Relaxed structures: Sr3Mg2Cu2As4

In Sr3Mg2Cu2As4, one Mg atom in 8 was replaced by Ca, Sc or In. All runs used one cell of 44 atoms, in which the atoms and the lattice relaxed.

Ca substituting for Mg in Sr3Mg2Cu2As4 (P-3m1), 1 in 8, relaxed in r2SCAN:
{"group": "P3m1", "cell": {"a": 8.679, "c": 16.024}, "sites": [["As", "1a", 0, 0, 0.133], ["As", "1a", 0, 0, 0.6174], ["As", "1c", "2/3", "1/3", 0.3893], ["As", "1c", "2/3", "1/3", 0.8681], ["As", "3d", 0.1668, 0.3336, 0.8681], ["As", "3d", 0.1731, 0.3463, 0.386], ["As", "3d", 0.5002, 0.0004, 0.1311], ["As", "3d", 0.5005, 0.001, 0.612], ["Ca", "1a", 0, 0, 0.4408], ["Cu", "1a", 0, 0, 0.8673], ["Cu", "1c", "2/3", "1/3", 0.1311], ["Cu", "3d", 0.0002, 0.5001, 0.8677], ["Cu", "3d", 0.1665, 0.3329, 0.1321], ["Mg", "1c", "2/3", "1/3", 0.5594], ["Mg", "3d", 0.0011, 0.5005, 0.4399], ["Mg", "3d", 0.1692, 0.3384, 0.5618], ["Sr", "1b", "1/3", "2/3", 0], ["Sr", "1b", "1/3", "2/3", 0.263], ["Sr", "1b", "1/3", "2/3", 0.7363], ["Sr", "3d", 0.3327, 0.1663, 0.9997], ["Sr", "3d", 0.334, 0.167, 0.7365], ["Sr", "3d", 0.3365, 0.1683, 0.2633]]}

Ca substituting for Mg in Sr3Mg2Cu2As4 (P-3m1), 1 in 8, relaxed in PBEsol:
{"group": "P3m1", "cell": {"a": 8.612, "c": 15.831}, "sites": [["As", "1a", 0, 0, 0.1324], ["As", "1a", 0, 0, 0.6192], ["As", "1c", "2/3", "1/3", 0.3871], ["As", "1c", "2/3", "1/3", 0.8686], ["As", "3d", 0.1668, 0.3336, 0.8685], ["As", "3d", 0.1726, 0.3452, 0.3839], ["As", "3d", 0.5002, 0.0003, 0.1307], ["As", "3d", 0.5006, 0.0011, 0.6143], ["Ca", "1a", 0, 0, 0.4411], ["Cu", "1a", 0, 0, 0.8672], ["Cu", "1c", "2/3", "1/3", 0.1309], ["Cu", "3d", 0.0002, 0.5001, 0.8678], ["Cu", "3d", 0.1665, 0.3329, 0.1319], ["Mg", "1c", "2/3", "1/3", 0.5597], ["Mg", "3d", 0.0009, 0.5004, 0.4396], ["Mg", "3d", 0.1691, 0.3382, 0.5621], ["Sr", "1b", "1/3", "2/3", 0.262], ["Sr", "1b", "1/3", "2/3", 0.737], ["Sr", "1b", "1/3", "2/3", 0], ["Sr", "3d", 0.3326, 0.1663, 0.9997], ["Sr", "3d", 0.3341, 0.167, 0.7373], ["Sr", "3d", 0.3364, 0.1682, 0.2625]]}

Ca substituting for Mg in Sr3Mg2Cu2As4 (P-3m1), 1 in 8, relaxed in HSE06:
{"group": "P3m1", "cell": {"a": 8.725, "c": 15.982}, "sites": [["As", "1a", 0, 0, 0.133], ["As", "1a", 0, 0, 0.6178], ["As", "1c", "2/3", "1/3", 0.389], ["As", "1c", "2/3", "1/3", 0.8679], ["As", "3d", 0.1668, 0.3336, 0.8681], ["As", "3d", 0.1732, 0.3465, 0.3859], ["As", "3d", 0.5002, 0.0004, 0.1312], ["As", "3d", 0.5005, 0.001, 0.6123], ["Ca", "1a", 0, 0, 0.4404], ["Cu", "1a", 0, 0, 0.8671], ["Cu", "1c", "2/3", "1/3", 0.1309], ["Cu", "3d", 0.0002, 0.5001, 0.8677], ["Cu", "3d", 0.1665, 0.333, 0.1322], ["Mg", "1c", "2/3", "1/3", 0.5596], ["Mg", "3d", 0.0011, 0.5006, 0.4398], ["Mg", "3d", 0.1692, 0.3384, 0.5619], ["Sr", "1b", "1/3", "2/3", 0], ["Sr", "1b", "1/3", "2/3", 0.2634], ["Sr", "1b", "1/3", "2/3", 0.7362], ["Sr", "3d", 0.3327, 0.1663, 0.9997], ["Sr", "3d", 0.3339, 0.167, 0.7363], ["Sr", "3d", 0.3367, 0.1684, 0.2633]]}

Sc substituting for Mg in Sr3Mg2Cu2As4 (P-3m1), 1 in 8, relaxed in r2SCAN:
{"group": "P3m1", "cell": {"a": 8.629, "c": 16.062}, "sites": [["As", "1a", 0, 0, 0.1328], ["As", "1a", 0, 0, 0.6078], ["As", "1c", "2/3", "1/3", 0.3888], ["As", "1c", "2/3", "1/3", 0.8671], ["As", "3d", 0.0005, 0.5002, 0.1325], ["As", "3d", 0.1659, 0.3318, 0.3898], ["As", "3d", 0.1666, 0.3331, 0.8667], ["As", "3d", 0.5006, 0.0012, 0.6113], ["Cu", "1a", 0, 0, 0.8667], ["Cu", "1c", "2/3", "1/3", 0.1318], ["Cu", "3d", 0, 0.5, 0.8668], ["Cu", "3d", 0.1667, 0.3334, 0.1333], ["Mg", "1c", "2/3", "1/3", 0.5594], ["Mg", "3d", 0.1705, 0.3411, 0.5614], ["Mg", "3d", 0.5019, 0.0037, 0.4408], ["Sc", "1a", 0, 0, 0.4432], ["Sr", "1b", "1/3", "2/3", 0.2646], ["Sr", "1b", "1/3", "2/3", 0.7366], ["Sr", "1b", "1/3", "2/3", 0.9998], ["Sr", "3d", 0.3328, 0.1664, 0.9997], ["Sr", "3d", 0.3342, 0.1671, 0.7363], ["Sr", "3d", 0.336, 0.168, 0.2619]]}

Sc substituting for Mg in Sr3Mg2Cu2As4 (P-3m1), 1 in 8, relaxed in PBEsol:
{"group": "P3m1", "cell": {"a": 8.564, "c": 15.86}, "sites": [["As", "1a", 0, 0, 0.1321], ["As", "1a", 0, 0, 0.6094], ["As", "1c", "2/3", "1/3", 0.3864], ["As", "1c", "2/3", "1/3", 0.8677], ["As", "3d", 0.0006, 0.5003, 0.132], ["As", "3d", 0.1652, 0.3304, 0.3877], ["As", "3d", 0.1666, 0.3332, 0.8673], ["As", "3d", 0.5007, 0.0015, 0.6136], ["Cu", "1a", 0, 0, 0.867], ["Cu", "1c", "2/3", "1/3", 0.1317], ["Cu", "3d", 0, 0.5, 0.8668], ["Cu", "3d", 0.1667, 0.3335, 0.1333], ["Mg", "1c", "2/3", "1/3", 0.5595], ["Mg", "3d", 0.1705, 0.3411, 0.5615], ["Mg", "3d", 0.5018, 0.0036, 0.4404], ["Sc", "1a", 0, 0, 0.4435], ["Sr", "1b", "1/3", "2/3", 0.2643], ["Sr", "1b", "1/3", "2/3", 0.7371], ["Sr", "1b", "1/3", "2/3", 0.9997], ["Sr", "3d", 0.3329, 0.1664, 0.9997], ["Sr", "3d", 0.3339, 0.1669, 0.737], ["Sr", "3d", 0.3358, 0.1679, 0.2612]]}

In substituting for Mg in Sr3Mg2Cu2As4 (P-3m1), 1 in 8, relaxed in r2SCAN:
{"group": "P3m1", "cell": {"a": 8.635, "c": 16.037}, "sites": [["As", "1a", 0, 0, 0.1335], ["As", "1a", 0, 0, 0.61], ["As", "1c", "2/3", "1/3", 0.389], ["As", "1c", "2/3", "1/3", 0.8673], ["As", "3d", 0.1665, 0.3329, 0.8666], ["As", "3d", 0.1707, 0.3414, 0.3896], ["As", "3d", 0.5002, 0.0004, 0.1324], ["As", "3d", 0.5004, 0.0008, 0.6114], ["Cu", "1a", 0, 0, 0.8654], ["Cu", "1c", "2/3", "1/3", 0.1327], ["Cu", "3d", 0.1663, 0.3326, 0.1329], ["Cu", "3d", 0.5, 0.0001, 0.8669], ["In", "1a", 0, 0, 0.4376], ["Mg", "1c", "2/3", "1/3", 0.5608], ["Mg", "3d", 0.1686, 0.3372, 0.5614], ["Mg", "3d", 0.5027, 0.0054, 0.4426], ["Sr", "1b", "1/3", "2/3", 0.2596], ["Sr", "1b", "1/3", "2/3", 0.7365], ["Sr", "1b", "1/3", "2/3", 0.9993], ["Sr", "3d", 0.333, 0.1665, 0.9995], ["Sr", "3d", 0.3347, 0.1673, 0.2634], ["Sr", "3d", 0.335, 0.1675, 0.736]]}

In substituting for Mg in Sr3Mg2Cu2As4 (P-3m1), 1 in 8, relaxed in PBEsol:
{"group": "P3m1", "cell": {"a": 8.573, "c": 15.833}, "sites": [["As", "1a", 0, 0, 0.133], ["As", "1a", 0, 0, 0.6122], ["As", "1c", "2/3", "1/3", 0.3866], ["As", "1c", "2/3", "1/3", 0.8678], ["As", "3d", 0.1664, 0.3329, 0.8671], ["As", "3d", 0.1707, 0.3414, 0.3874], ["As", "3d", 0.5002, 0.0004, 0.1318], ["As", "3d", 0.5004, 0.0008, 0.6138], ["Cu", "1a", 0, 0, 0.8653], ["Cu", "1c", "2/3", "1/3", 0.1327], ["Cu", "3d", 0.1663, 0.3327, 0.1326], ["Cu", "3d", 0.5001, 0.0001, 0.8671], ["In", "1a", 0, 0, 0.4374], ["Mg", "1c", "2/3", "1/3", 0.5612], ["Mg", "3d", 0.1685, 0.337, 0.5617], ["Mg", "3d", 0.5027, 0.0054, 0.4424], ["Sr", "1b", "1/3", "2/3", 0.2587], ["Sr", "1b", "1/3", "2/3", 0.7373], ["Sr", "1b", "1/3", "2/3", 0.9992], ["Sr", "3d", 0.3329, 0.1665, 0.9995], ["Sr", "3d", 0.3344, 0.1672, 0.2628], ["Sr", "3d", 0.3349, 0.1674, 0.7367]]}
